Crystal record: C16H4Br4N4 (P-1)

This crystal was modelled from C16H4Cl4N4 (P-1) by replacing Cl by Br.

Structure relaxed by HSE06+D3 in the program VASP. Also run on that structure: the hybrid CAM-B3LYP+SOC (our DFT code). Relaxed separately: r2SCAN+D3(BJ) (our DFT code).

Computing times, on virtual CPUs of a shared AMD EPYC server
Method | k-points | One run
HSE06+D3 (VASP) | 3×3×2 | not given
r2SCAN+D3(BJ) (our DFT code) | 4×4×2 | 70 s on 1 CPU
r2SCAN+D3(BJ)-ATM (our DFT code) | 4×4×2 | 46 s on 1 CPU
MVS (VASP) | 4×4×2 | not given
CAM-B3LYP+SOC (our DFT code) | 2×2×1 | 3.3 min on 2 CPUs
One run is the wall time to compute the 28-atom cell from scratch, at fixed geometry with those k-points, plus any analysis of its bands, orbitals and charges, which differs between methods. Semilocal runs correct the energies, forces and stresses of HSE06+D3 (VASP) for a coarse k-mesh, and a single run's time leaves them out.

The formation energy's elemental references include the Br2 molecule and diamond-cubic C. HSE06+D3 (VASP): In tests on layered crystals, this functional mostly had a layer's own lattice within 1%, but put the layers 2 to 3% too far apart. CAM-B3LYP is a long-range-corrected hybrid that was made for molecules, and leaves out a solid's screening. CAM-B3LYP typically makes a semiconductor's gap 2.5 eV too wide. The HSE06+D3 k-mesh is coarse, which can put its gap about 0.05 eV off.

The crystal is triclinic, P-1 (No. 2), with a = 6.039 Å, b = 6.091 Å, c = 11.316 Å, α = 93.2°, β = 105.1°, γ = 95.8°. Its sites are H 2i (0.008, 0.912, 0.1459), 2i (0.487, 0.070, 0.4053); C 2i (0.031, 0.565, 0.4222), 2i (0.102, 0.175, 0.6961), 2i (0.106, 0.053, 0.7977), 2i (0.749, 0.108, 0.1744), 2i (0.600, 0.151, 0.2483), 2i (0.601, 0.034, 0.3487), 2i (0.252, 0.130, 0.6208), 2i (0.120, 0.389, 0.5019); N 2i (0.047, 0.666, 0.3270), 2i (0.261, 0.241, 0.5189); Br 2i (0.750, 0.268, 0.0381), 2i (0.397, 0.366, 0.2158).

At 0 K, rVV10 in our DFT code finds no imaginary vibration at the zone centre. In r2SCAN+D3(BJ) it is unstable against its elements.

Band gap (eV): HSE06+D3 gives 2.28, r2SCAN+D3(BJ) gives 1.62, CAM-B3LYP+SOC gives 4.76
Formation energy (eV/atom): r2SCAN+D3(BJ) gives 0.124
Volume per atom (Å³): HSE06+D3 gives 14.22, r2SCAN+D3(BJ) gives 13.50

In HSE06+D3 the gap is nearly direct; the valence edge is mainly C p and Br p.